Relaxed structures: MnBi2Se2Te2

One point defect at a time was put into MnBi2Se2Te2: Se vacancy (next to 3 Bi); Mn-on-Bi antisite (site 2 of 2); Te interstitial. The perfect cell has 28 atoms. Its lattice was held, and the atoms relaxed.

MnBi2Se2Te2 (P1), spin-polarized, relaxed in rVV10:
28
Lattice="4.25 7.3608 -0.0029 -4.2642 7.369 0.0064 -0.0123 -2.4517 13.3145" pbc="T T T"
Te -0.018 4.918 1.488
Te -2.15 8.602 1.491
Te 2.107 8.598 1.486
Te -0.025 12.283 1.49
Bi 0.001 2.452 3.685
Bi -2.131 6.137 3.688
Bi 2.126 6.133 3.683
Bi -0.006 9.817 3.687
Se -0.005 0.003 5.256
Se -2.137 3.687 5.259
Se 2.12 3.683 5.254
Se -0.012 7.368 5.257
Te -0.021 4.914 7.983
Te -2.153 8.599 7.986
Te 2.104 8.595 7.982
Te -0.028 12.279 7.985
Bi -0.018 2.46 9.804
Bi -2.15 6.144 9.807
Bi 2.107 6.14 9.802
Bi -0.025 9.825 9.805
Se -0.006 -0.003 11.888
Se -2.138 3.682 11.891
Se 2.119 3.678 11.887
Se -0.013 7.362 11.89
Mn -0.012 4.909 13.162
Mn -2.144 8.593 13.165
Mn 2.113 8.589 13.16
Mn -0.019 12.274 13.164

A neutral Se vacancy (next to 3 Bi) in MnBi2Se2Te2 (P1), 28-atom cell, spin-polarized, relaxed in rVV10:
27
Lattice="4.25 7.3608 -0.0029 -4.2642 7.369 0.0064 -0.0123 -2.4517 13.3145" pbc="T T T"
Te -0.026 4.921 1.492
Te -2.181 8.613 1.484
Te -0.044 12.302 1.48
Te 2.072 8.62 1.57
Bi 0.18 2.59 3.739
Bi 2.095 5.895 3.742
Bi -2.177 6.162 3.732
Bi 0.016 9.804 3.665
Se -0.034 0.016 5.22
Se -2.121 3.679 5.222
Se 0.007 7.352 5.223
Te -2.155 8.627 7.949
Te -0.003 4.902 7.964
Te 2.104 8.6 7.98
Te -0.059 12.273 7.953
Bi -0.02 2.462 9.794
Bi -2.156 6.148 9.75
Bi 2.106 6.142 9.802
Bi -0.033 9.832 9.79
Se -0.029 -0.021 11.902
Se -2.116 3.685 11.89
Se 2.121 3.716 11.913
Se -0.039 7.366 11.881
Mn -4.231 4.893 13.144
Mn 2.101 1.237 13.165
Mn 0.012 4.949 13.175
Mn 2.092 8.544 13.17

A neutral Mn-on-Bi antisite (site 2 of 2) in MnBi2Se2Te2 (P1), 28-atom cell, spin-polarized, relaxed in rVV10:
28
Lattice="4.25 7.3608 -0.0029 -4.2642 7.369 0.0064 -0.0123 -2.4517 13.3145" pbc="T T T"
Te -0.033 5.105 1.378
Te 1.939 8.53 1.379
Te -0.026 12.283 1.46
Te -2.6 8.862 1.773
Bi -2.121 6.137 3.659
Bi 2.15 6.118 3.719
Bi -0.005 9.811 3.663
Mn 0.208 2.329 4.095
Se -1.9 3.549 4.961
Se 0.012 0.031 5.227
Se 2.093 3.662 5.22
Se -0.01 7.368 5.241
Te -0.032 4.908 7.965
Te -2.14 8.594 7.986
Te 2.135 8.585 7.952
Te 0 12.26 7.961
Bi -0.004 2.454 9.795
Bi -2.134 6.127 9.823
Bi 2.122 6.125 9.757
Bi -0.023 9.833 9.758
Se 2.182 3.639 11.828
Se -0.029 0.012 11.88
Se -0.054 7.261 11.944
Se -2.078 3.773 11.955
Mn -0.001 4.907 13.118
Mn -2.115 1.215 13.222
Mn 4.233 4.93 13.181
Mn -2.166 8.583 13.18

A neutral Te interstitial in MnBi2Se2Te2 (P1), 28-atom cell, spin-polarized, relaxed in rVV10:
29
Lattice="4.25 7.3608 -0.0029 -4.2642 7.369 0.0064 -0.0123 -2.4517 13.3145" pbc="T T T"
Mn 1.556 3.822 0.005
Te 0.003 11.25 0.204
Mn -0.034 14.629 0.207
Te -2.187 8.716 1.65
Te 2.136 8.691 1.681
Te -0.018 5.16 1.753
Se -0.017 12.998 2.298
Bi 0.009 2.653 3.823
Bi -0.013 10.124 3.786
Bi -2.05 6.446 4.027
Bi 2.023 6.455 4.009
Se 2.097 3.842 5.397
Se -2.116 3.861 5.395
Se -0.009 7.846 5.562
Te -0.008 0.218 5.765
Te -0.021 4.931 8.001
Te -0.031 12.067 7.989
Te -2.105 8.704 8.215
Te 2.067 8.695 8.214
Bi -2.212 6.083 9.772
Bi 2.166 6.065 9.783
Bi -0.017 2.531 9.954
Bi -0.018 9.853 10.126
Se -0.024 6.883 11.575
Se -0.02 -0.042 11.934
Se 2.062 3.829 12.046
Se -2.068 3.85 12.059
Mn -1.564 1.471 13.211
Mn 0.023 4.994 13.309
